Relaxed structures: RuIrGa2

In RuIrGa2, every Ir atom was replaced by Rh or Pt. Each began in the structure of RuIrGa2, and the atoms and the lattice relaxed within its symmetry.

RuIrGa2 (Fm-3m), relaxed in TM (VASP):
{"group": "Fm-3m", "cell": {"a": 6.005}, "sites": [["Ga", "8c", 0.25, 0.25, 0.25], ["Ir", "4b", 0, 0, 0.5], ["Ru", "4a", 0, 0, 0]]}

RuIrGa2 (Fm-3m), relaxed in LAK (VASP):
{"group": "Fm-3m", "cell": {"a": 6.086}, "sites": [["Ga", "8c", 0.25, 0.25, 0.25], ["Ir", "4b", 0, 0, 0.5], ["Ru", "4a", 0, 0, 0]]}

RuIrGa2 (Fm-3m), relaxed in HISS (our DFT code):
{"group": "Fm-3m", "cell": {"a": 5.975}, "sites": [["Ga", "8c", 0.25, 0.25, 0.25], ["Ir", "4b", 0, 0, 0.5], ["Ru", "4a", 0, 0, 0]]}

RuIrGa2 (Fm-3m), relaxed in vdW-DF-C09 (SIESTA):
{"group": "Fm-3m", "cell": {"a": 6.037}, "sites": [["Ga", "8c", 0.25, 0.25, 0.25], ["Ir", "4b", 0, 0, 0.5], ["Ru", "4a", 0, 0, 0]]}

RuRhGa2 (Fm-3m), relaxed in r2SCAN (our DFT code):
{"group": "Fm-3m", "cell": {"a": 5.991}, "sites": [["Ga", "8c", 0.25, 0.25, 0.25], ["Rh", "4b", 0, 0, 0.5], ["Ru", "4a", 0, 0, 0]]}

RuRhGa2 (Fm-3m), relaxed in LDA (Quantum ESPRESSO):
{"group": "Fm-3m", "cell": {"a": 5.927}, "sites": [["Ga", "8c", 0.25, 0.25, 0.25], ["Rh", "4b", 0, 0, 0.5], ["Ru", "4a", 0, 0, 0]]}

RuRhGa2 (Fm-3m), relaxed in TM (VASP):
{"group": "Fm-3m", "cell": {"a": 5.99}, "sites": [["Ga", "8c", 0.25, 0.25, 0.25], ["Rh", "4b", 0, 0, 0.5], ["Ru", "4a", 0, 0, 0]]}

RuRhGa2 (Fm-3m), relaxed in LAK (VASP):
{"group": "Fm-3m", "cell": {"a": 6.083}, "sites": [["Ga", "8c", 0.25, 0.25, 0.25], ["Rh", "4b", 0, 0, 0.5], ["Ru", "4a", 0, 0, 0]]}

RuRhGa2 (Fm-3m), relaxed in HISS (our DFT code):
{"group": "Fm-3m", "cell": {"a": 5.952}, "sites": [["Ga", "8c", 0.25, 0.25, 0.25], ["Rh", "4b", 0, 0, 0.5], ["Ru", "4a", 0, 0, 0]]}

RuRhGa2 (Fm-3m), relaxed in vdW-DF-C09 (SIESTA):
{"group": "Fm-3m", "cell": {"a": 6.013}, "sites": [["Ga", "8c", 0.25, 0.25, 0.25], ["Rh", "4b", 0, 0, 0.5], ["Ru", "4a", 0, 0, 0]]}

RuPtGa2 (Fm-3m), relaxed in r2SCAN (our DFT code):
{"group": "Fm-3m", "cell": {"a": 6.071}, "sites": [["Ga", "8c", 0.25, 0.25, 0.25], ["Pt", "4b", 0, 0, 0.5], ["Ru", "4a", 0, 0, 0]]}

RuPtGa2 (Fm-3m), relaxed in PBEsol (our DFT code):
{"group": "Fm-3m", "cell": {"a": 6.054}, "sites": [["Ga", "8c", 0.25, 0.25, 0.25], ["Pt", "4b", 0, 0, 0.5], ["Ru", "4a", 0, 0, 0]]}

RuPtGa2 (Fm-3m), relaxed in LDA (Quantum ESPRESSO):
{"group": "Fm-3m", "cell": {"a": 6.005}, "sites": [["Ga", "8c", 0.25, 0.25, 0.25], ["Pt", "4b", 0, 0, 0.5], ["Ru", "4a", 0, 0, 0]]}

RuPtGa2 (Fm-3m), relaxed in TM (VASP):
{"group": "Fm-3m", "cell": {"a": 6.055}, "sites": [["Ga", "8c", 0.25, 0.25, 0.25], ["Pt", "4b", 0, 0, 0.5], ["Ru", "4a", 0, 0, 0]]}

RuPtGa2 (Fm-3m), relaxed in LAK (VASP):
{"group": "Fm-3m", "cell": {"a": 6.147}, "sites": [["Ga", "8c", 0.25, 0.25, 0.25], ["Pt", "4b", 0, 0, 0.5], ["Ru", "4a", 0, 0, 0]]}

RuPtGa2 (Fm-3m), relaxed in HSE06 (our DFT code):
{"group": "Fm-3m", "cell": {"a": 6.062}, "sites": [["Ga", "8c", 0.25, 0.25, 0.25], ["Pt", "4b", 0, 0, 0.5], ["Ru", "4a", 0, 0, 0]]}

RuPtGa2 (Fm-3m), relaxed in HISS (our DFT code):
{"group": "Fm-3m", "cell": {"a": 6.033}, "sites": [["Ga", "8c", 0.25, 0.25, 0.25], ["Pt", "4b", 0, 0, 0.5], ["Ru", "4a", 0, 0, 0]]}

RuPtGa2 (Fm-3m), relaxed in vdW-DF-C09 (SIESTA):
{"group": "Fm-3m", "cell": {"a": 6.095}, "sites": [["Ga", "8c", 0.25, 0.25, 0.25], ["Pt", "4b", 0, 0, 0.5], ["Ru", "4a", 0, 0, 0]]}
